Relaxed structures: In6As5Sb

In In6As5Sb, one As atom in 10 (site 2 of 3) was replaced by S, Ge or Se. All runs used one cell of 24 atoms, in which the atoms and the lattice relaxed.

In6As5Sb (P-1), relaxed in r2SCAN:
{"group": "P-1", "cell": {"a": 4.048, "b": 7.064, "c": 10.762, "alpha": 108.75, "beta": 100.48, "gamma": 90.27}, "sites": [["As", "1a", 0, 0, 0], ["As", "2i", 0.1674, 0.4958, 0.3309], ["As", "2i", 0.3282, 0.9917, 0.6584], ["In", "2i", 0.0925, 0.7752, 0.1846], ["In", "2i", 0.2527, 0.2647, 0.5063], ["In", "2i", 0.413, 0.7629, 0.8284], ["Sb", "1e", 0.5, 0.5, 0]]}

In6As5Sb (P-1), relaxed in r2SCAN+D3(BJ):
{"group": "P-1", "cell": {"a": 4.02, "b": 7.023, "c": 10.696, "alpha": 108.71, "beta": 100.51, "gamma": 90.24}, "sites": [["As", "1a", 0, 0, 0], ["As", "2i", 0.166, 0.4957, 0.3303], ["As", "2i", 0.3279, 0.9912, 0.6579], ["In", "2i", 0.0926, 0.7752, 0.1844], ["In", "2i", 0.2533, 0.2647, 0.5063], ["In", "2i", 0.4135, 0.7629, 0.8285], ["Sb", "1e", 0.5, 0.5, 0]]}

S substituting for As (site 2 of 3) in In6As5Sb (P-1), 1 in 10, relaxed in r2SCAN:
24
Lattice="-0.0009 8.0517 -0.005 2.3234 -4.0219 -6.6618 -10.6024 -2.0117 -0.052" pbc="T T T"
S -4.742 -4.021 -6.648
As -4.684 -0.002 -6.627
In -0.158 0 -5.172
In -0.141 4.036 -5.174
In -7.017 -4.03 -5.116
In -7.03 0.014 -5.123
In -3.508 -1.991 -4.911
In -3.515 1.995 -4.899
As -5.926 -2.017 -3.373
Sb 1.117 -2.015 -3.358
Sb -9.418 0.009 -3.353
As -5.933 2.014 -3.386
As -2.384 4.031 -3.379
As -2.321 0.004 -3.312
In -4.712 0.009 -1.813
In -4.734 4.017 -1.795
In -8.13 2.019 -1.552
In -1.276 2.006 -1.595
In -1.261 6.042 -1.597
In -8.124 -2.012 -1.545
As -10.549 -1.989 -0.06
As -3.641 2 -0.092
As -3.597 6.06 -0.066
As 0.002 4.006 -0.014

S substituting for As (site 2 of 3) in In6As5Sb (P-1), 1 in 10, relaxed in PBEsol:
24
Lattice="-0.0004 7.9964 -0.0083 2.302 -3.9914 -6.634 -10.4989 -1.9985 -0.0485" pbc="T T T"
S -4.668 -3.988 -6.617
As -4.616 0.003 -6.597
In -0.157 0.004 -5.155
In -0.128 4.011 -5.16
In -6.936 -3.998 -5.103
In -6.957 0.012 -5.108
In -3.482 -1.989 -4.891
In -3.483 1.99 -4.885
As -5.881 -1.997 -3.376
As -5.883 2.004 -3.381
As -2.333 4.003 -3.353
Sb 1.119 -1.992 -3.336
Sb -9.333 0.005 -3.336
As -2.289 0 -3.293
In -4.683 0.009 -1.795
In -4.687 3.995 -1.791
In -1.274 1.993 -1.587
In -1.251 6.001 -1.59
In -8.04 -1.998 -1.525
In -8.051 2.005 -1.536
As -10.456 -1.979 -0.054
As -3.617 1.987 -0.087
As -3.579 6.017 -0.078
As -0.004 3.976 -0.014

S substituting for As (site 2 of 3) in In6As5Sb (P-1), 1 in 10, relaxed in r2SCAN+D3(BJ):
24
Lattice="-0.0046 8.0012 -0.0022 2.3087 -4.0001 -6.616 -10.5382 -1.9942 -0.0565" pbc="T T T"
S -4.698 -3.997 -6.61
As -4.653 -0.002 -6.588
In -6.974 -4.002 -5.085
In -6.99 0.015 -5.089
In -0.161 -0.001 -5.133
In -0.139 4.007 -5.134
In -3.49 -1.981 -4.879
In -3.499 1.986 -4.872
As -5.886 -2.002 -3.363
As -5.898 2.005 -3.371
Sb 1.115 -2.002 -3.333
Sb -9.365 0.008 -3.33
As -2.313 0.005 -3.286
As -2.37 4.003 -3.348
In -4.694 0.011 -1.794
In -4.708 3.995 -1.779
In -1.273 1.996 -1.585
In -1.258 6.005 -1.588
In -8.076 -2.001 -1.541
In -8.085 2.011 -1.548
As -10.489 -1.971 -0.063
As -3.626 1.988 -0.085
As -3.584 6.023 -0.065
As 0 3.982 -0.011

Ge substituting for As (site 2 of 3) in In6As5Sb (P-1), 1 in 10, relaxed in r2SCAN:
24
Lattice="-0.0147 8.0916 0.0098 2.3418 -4.0581 -6.6826 -10.5868 -2.0037 -0.0334" pbc="T T T"
Ge -4.596 -4.049 -6.627
As -4.661 0.003 -6.642
In -0.132 -0.005 -5.189
In -0.168 4.043 -5.176
In -7.005 -4.042 -5.129
In -6.989 -0.001 -5.114
In -3.509 -2.015 -4.911
In -3.509 2.011 -4.91
As -5.923 -2.028 -3.379
Sb 1.166 -2.018 -3.354
As -5.935 2.039 -3.39
As -2.379 0.003 -3.337
Sb 1.162 2.018 -3.34
As -2.349 4.041 -3.296
In -4.736 0.006 -1.796
In -4.751 4.052 -1.776
In -1.254 2.026 -1.576
In -1.267 6.066 -1.586
In -8.129 -2.021 -1.535
In -8.127 2.056 -1.543
As -3.591 2.041 -0.064
As -3.598 6.069 -0.064
As -10.563 2.045 -0.031
As -0.03 8.079 0.007

Ge substituting for As (site 2 of 3) in In6As5Sb (P-1), 1 in 10, relaxed in PBEsol:
24
Lattice="-0.0084 8.0319 0.0039 2.3261 -4.0216 -6.6676 -10.4836 -1.997 -0.0153" pbc="T T T"
As 2.294 3.994 -6.654
Ge -4.528 -4.015 -6.61
As -4.589 -0.011 -6.599
In -0.126 0.008 -5.195
In -0.152 4.017 -5.162
In -6.923 -4.005 -5.121
In -6.914 -0.004 -5.093
In -3.464 -2.008 -4.873
In -3.461 1.995 -4.889
Sb -9.311 -3.991 -3.364
As -5.872 -2.017 -3.365
As -5.873 2.027 -3.395
Sb -9.321 0.001 -3.343
As -2.311 0.003 -3.319
As -2.301 4 -3.274
In -4.681 0.015 -1.81
In -4.7 4.018 -1.767
In -1.245 1.999 -1.558
In -1.252 6.025 -1.585
In -8.05 -2.016 -1.495
In -8.041 2.034 -1.532
As -3.589 2.022 -0.06
As -3.592 6.047 -0.078
As -10.472 2.025 -0.023

Ge substituting for As (site 2 of 3) in In6As5Sb (P-1), 1 in 10, relaxed in r2SCAN+D3(BJ):
24
Lattice="-0.0132 8.0339 0.0079 2.3237 -4.0273 -6.6429 -10.5172 -1.9912 -0.0358" pbc="T T T"
Ge -4.568 -4.016 -6.592
As -4.627 0.003 -6.603
In -0.135 -0.003 -5.157
In -6.958 -4.012 -5.105
In -6.945 0.001 -5.086
In -0.164 4.016 -5.146
In -3.486 -2.003 -4.885
In -3.486 1.999 -4.887
As -5.886 -2.012 -3.365
As -5.895 2.026 -3.375
Sb 1.162 -2.008 -3.332
As -2.36 0.004 -3.315
Sb 1.152 2.002 -3.322
As -2.331 4.012 -3.278
In -4.707 0.005 -1.785
In -4.721 4.024 -1.766
In -1.246 2.01 -1.568
In -1.258 6.024 -1.582
In -8.075 -2.005 -1.526
In -8.074 2.035 -1.536
As -3.572 2.025 -0.066
As -3.578 6.027 -0.068
As -10.499 2.03 -0.033
As -0.027 8.018 0.006

Se substituting for As (site 2 of 3) in In6As5Sb (P-1), 1 in 10, relaxed in r2SCAN:
24
Lattice="-0.0035 8.0887 -0.0023 2.3336 -4.0434 -6.6749 -10.6273 -2.0175 -0.0474" pbc="T T T"
Se -4.71 -4.043 -6.654
As -4.687 -0.002 -6.644
In -0.148 0.013 -5.2
In -0.158 4.037 -5.191
In -7.079 -4.047 -5.088
In -7.027 0.011 -5.125
In -3.493 -1.977 -4.89
In -3.51 1.985 -4.881
As -5.934 -2.026 -3.382
Sb 1.087 -2.025 -3.375
Sb -9.443 0.01 -3.37
As -5.945 2.023 -3.39
As -2.38 4.046 -3.355
As -2.311 0.009 -3.307
In -4.704 0.013 -1.835
In -4.752 4.034 -1.799
In -8.171 -2.07 -1.583
In -1.261 2.03 -1.579
In -8.174 2.078 -1.587
In -1.273 6.059 -1.573
As -10.586 -2.002 -0.052
As -10.611 2.016 -0.052
As -3.633 2.016 -0.082
As -3.621 6.082 -0.071

Se substituting for As (site 2 of 3) in In6As5Sb (P-1), 1 in 10, relaxed in PBEsol:
24
Lattice="-0.0063 8.0361 -0.004 2.3143 -4.0165 -6.6471 -10.5226 -2.0007 -0.0433" pbc="T T T"
Se -4.647 -4.009 -6.625
As -4.62 0.005 -6.604
In -0.146 0.019 -5.187
In -0.145 4.01 -5.182
In -6.997 -4.015 -5.069
In -6.955 0.013 -5.107
In -3.463 -1.969 -4.865
In -3.474 1.971 -4.862
As -5.887 -2.01 -3.38
Sb 1.082 -2.007 -3.356
Sb -9.357 0.006 -3.36
As -5.895 2.013 -3.378
As -2.266 0.004 -3.278
As -2.332 4.018 -3.334
In -4.664 0.016 -1.828
In -4.704 4.014 -1.794
In -8.087 -2.054 -1.565
In -1.256 2.02 -1.567
In -8.095 2.069 -1.573
In -1.268 6.017 -1.558
As -10.508 2.008 -0.051
As -3.611 2.008 -0.077
As -3.617 6.044 -0.083
As -10.493 -1.986 -0.043

Se substituting for As (site 2 of 3) in In6As5Sb (P-1), 1 in 10, relaxed in r2SCAN+D3(BJ):
24
Lattice="-0.0067 8.0366 -0.0007 2.3185 -4.0196 -6.6316 -10.5624 -2.0003 -0.0516" pbc="T T T"
Se -4.676 -4.013 -6.618
As -4.657 0 -6.604
In -0.15 0.014 -5.165
In -0.156 4.009 -5.155
In -7.036 -4.019 -5.059
In -6.989 0.012 -5.092
In -3.472 -1.967 -4.861
In -3.493 1.971 -4.853
As -5.895 -2.01 -3.371
Sb 1.081 -2.011 -3.352
As -5.908 2.015 -3.376
Sb -9.389 0.011 -3.347
As -2.301 0.006 -3.284
As -2.367 4.017 -3.328
In -4.68 0.015 -1.823
In -4.726 4.011 -1.783
In -8.119 -2.055 -1.579
In -1.257 2.018 -1.57
In -8.128 2.069 -1.583
In -1.269 6.021 -1.563
As -10.522 -1.987 -0.056
As -10.55 2.008 -0.054
As -3.616 2.002 -0.08
As -3.607 6.045 -0.069
